Relaxed structures: Al

Films of Al with (0001) faces were cut to different thicknesses. Each has the bulk's composition, and bare surfaces. The in-plane lattice was held at the bulk's, and all atoms relaxed.

The (0001) surface of Al (P63/mmc), 4.7 Å film, relaxed in PBE (ABINIT):
2
Lattice="2.8548 0 0 -1.4274 2.4723 0 0 0 15.3491" pbc="T T F"
Al 1.427 0.824 6.478
Al 0 1.648 8.871

The (0001) surface of Al (P63/mmc), 7.0 Å film, relaxed in PBE (ABINIT):
3
Lattice="2.8548 0 0 -1.4274 2.4723 0 0 0 17.6983" pbc="T T F"
Al 1.427 0.824 6.515
Al 0 1.648 8.849
Al 1.427 0.824 11.183

The (0001) surface of Al (P63/mmc), 9.4 Å film, relaxed in PBE (ABINIT):
4
Lattice="2.8548 0 0 -1.4274 2.4723 0 0 0 20.0474" pbc="T T F"
Al 1.427 0.824 6.502
Al 0 1.648 8.855
Al 1.427 0.824 11.192
Al 0 1.648 13.546
